Relaxed structures: ScZrP2

In ScZrP2, one Zr atom in 7 was replaced by Ti, Hf or Ta. All runs used one cell of 28 atoms, in which the atoms and the lattice relaxed.

ScZrP2 (R-3m), relaxed in HSE06:
{"group": "R-3m", "cell": {"a": 3.719, "c": 18.362}, "sites": [["P", "6c", 0, 0, 0.2504], ["Sc", "3a", 0, 0, 0], ["Zr", "3b", 0, 0, 0.5]]}

Ti substituting for Zr in ScZrP2 (R-3m), 1 in 7, relaxed in r2SCAN:
{"group": "R-3", "cell": {"a": 9.851, "c": 18.357}, "sites": [["P", "6c", 0, 0, 0.2503], ["P", "18f", 0.0452, 0.2308, 0.4179], ["P", "18f", 0.0484, 0.2386, 0.9171], ["Sc", "3a", 0, 0, 0], ["Sc", "18f", 0.0454, 0.2382, 0.6672], ["Ti", "3b", 0, 0, 0.5], ["Zr", "18f", 0.049, 0.2398, 0.1668]]}

Ti substituting for Zr in ScZrP2 (R-3m), 1 in 7, relaxed in PBEsol:
{"group": "R-3", "cell": {"a": 9.731, "c": 18.148}, "sites": [["P", "6c", 0, 0, 0.2508], ["P", "18f", 0.0447, 0.2299, 0.4176], ["P", "18f", 0.0484, 0.2385, 0.9174], ["Sc", "3a", 0, 0, 0], ["Sc", "18f", 0.045, 0.2386, 0.6675], ["Ti", "3b", 0, 0, 0.5], ["Zr", "18f", 0.049, 0.2395, 0.1669]]}

Ti substituting for Zr in ScZrP2 (R-3m), 1 in 7, relaxed in HSE06:
{"group": "R-3", "cell": {"a": 9.796, "c": 18.303}, "sites": [["P", "6c", 0, 0, 0.2505], ["P", "18f", 0.0448, 0.2299, 0.418], ["P", "18f", 0.0485, 0.2386, 0.9172], ["Sc", "3a", 0, 0, 0], ["Sc", "18f", 0.0451, 0.2384, 0.6674], ["Ti", "3b", 0, 0, 0.5], ["Zr", "18f", 0.0491, 0.2396, 0.1669]]}

Hf substituting for Zr in ScZrP2 (R-3m), 1 in 7, relaxed in r2SCAN:
{"group": "R-3", "cell": {"a": 9.884, "c": 18.397}, "sites": [["Hf", "3a", 0, 0, 0], ["P", "6c", 0, 0, 0.2494], ["P", "18f", 0.047, 0.8109, 0.9168], ["P", "18f", 0.0479, 0.8096, 0.4171], ["Sc", "3b", 0, 0, 0.5], ["Sc", "18f", 0.0471, 0.8088, 0.1669], ["Zr", "18f", 0.0476, 0.81, 0.6667]]}

Hf substituting for Zr in ScZrP2 (R-3m), 1 in 7, relaxed in PBEsol:
{"group": "R-3", "cell": {"a": 9.767, "c": 18.189}, "sites": [["Hf", "3a", 0, 0, 0], ["P", "6c", 0, 0, 0.2491], ["P", "18f", 0.047, 0.8107, 0.9164], ["P", "18f", 0.0479, 0.8096, 0.4175], ["Sc", "3b", 0, 0, 0.5], ["Sc", "18f", 0.0471, 0.8088, 0.1669], ["Zr", "18f", 0.0476, 0.8099, 0.6667]]}

Hf substituting for Zr in ScZrP2 (R-3m), 1 in 7, relaxed in HSE06:
{"group": "R-3", "cell": {"a": 9.834, "c": 18.354}, "sites": [["Hf", "3b", 0, 0, 0.5], ["P", "6c", 0, 0, 0.2507], ["P", "18f", 0.0471, 0.2366, 0.4166], ["P", "18f", 0.0478, 0.2382, 0.9172], ["Sc", "3a", 0, 0, 0], ["Sc", "18f", 0.0474, 0.2383, 0.6669], ["Zr", "18f", 0.0474, 0.2374, 0.1667]]}

Ta substituting for Zr in ScZrP2 (R-3m), 1 in 7, relaxed in r2SCAN:
{"group": "R-3", "cell": {"a": 9.836, "c": 18.399}, "sites": [["P", "6c", 0, 0, 0.2498], ["P", "18f", 0.0451, 0.8143, 0.9174], ["P", "18f", 0.048, 0.8096, 0.417], ["Sc", "3b", 0, 0, 0.5], ["Sc", "18f", 0.0453, 0.8067, 0.1677], ["Ta", "3a", 0, 0, 0], ["Zr", "18f", 0.0493, 0.809, 0.6668]]}

Ta substituting for Zr in ScZrP2 (R-3m), 1 in 7, relaxed in PBEsol:
{"group": "R-3", "cell": {"a": 9.718, "c": 18.207}, "sites": [["P", "6c", 0, 0, 0.2506], ["P", "18f", 0.0449, 0.2308, 0.4169], ["P", "18f", 0.048, 0.2384, 0.9173], ["Sc", "3a", 0, 0, 0], ["Sc", "18f", 0.0453, 0.2389, 0.6678], ["Ta", "3b", 0, 0, 0.5], ["Zr", "18f", 0.0492, 0.24, 0.1668]]}

Ta substituting for Zr in ScZrP2 (R-3m), 1 in 7, relaxed in HSE06:
{"group": "R-3", "cell": {"a": 9.784, "c": 18.349}, "sites": [["P", "6c", 0, 0, 0.2502], ["P", "18f", 0.0451, 0.2309, 0.4171], ["P", "18f", 0.0479, 0.2383, 0.917], ["Sc", "3a", 0, 0, 0], ["Sc", "18f", 0.0453, 0.2387, 0.6678], ["Ta", "3b", 0, 0, 0.5], ["Zr", "18f", 0.0497, 0.2409, 0.1668]]}
